Relaxed structures: FeCr2S4

In FeCr2S4, every S atom was replaced by O, Se or Te. Each began in the structure of FeCr2S4, and the atoms and the lattice relaxed within its symmetry.

FeCr2O4 (Fd-3m), spin-polarized, relaxed in r2SCAN:
{"group": "Fd-3m", "origin": 2, "cell": {"a": 8.349}, "sites": [["Cr", "16d", 0, 0, 0.5], ["Fe", "8a", 0.125, 0.125, 0.125], ["O", "32e", 0.0114, 0.0114, 0.7386]]}

FeCr2Se4 (Fd-3m), spin-polarized, relaxed in PBEsol:
{"group": "Fd-3m", "origin": 2, "cell": {"a": 10.263}, "sites": [["Cr", "16c", 0, 0, 0], ["Fe", "8b", 0.125, 0.125, 0.625], ["Se", "32e", 0.0074, 0.0074, 0.2426]]}

FeCr2Te4 (Fd-3m), spin-polarized, relaxed in PBEsol:
{"group": "Fd-3m", "origin": 2, "cell": {"a": 11.05}, "sites": [["Cr", "16c", 0, 0, 0], ["Fe", "8b", 0.125, 0.125, 0.625], ["Te", "32e", 0.0069, 0.0069, 0.2431]]}

FeCr2Se4 (Fd-3m), held on the lattice of FeCr2S4, spin-polarized, relaxed in r2SCAN:
{"group": "Fd-3m", "origin": 2, "cell": {"a": 9.956}, "sites": [["Cr", "16c", 0, 0, 0], ["Fe", "8b", 0.125, 0.125, 0.625], ["Se", "32e", 0.0065, 0.0065, 0.2435]]}

FeCr2Se4 (Fd-3m), held on the lattice of FeCr2S4, spin-polarized, relaxed in PBEsol:
{"group": "Fd-3m", "origin": 2, "cell": {"a": 9.695}, "sites": [["Cr", "16d", 0, 0, 0.5], ["Fe", "8a", 0.125, 0.125, 0.125], ["Se", "32e", 0.0048, 0.0048, 0.7452]]}
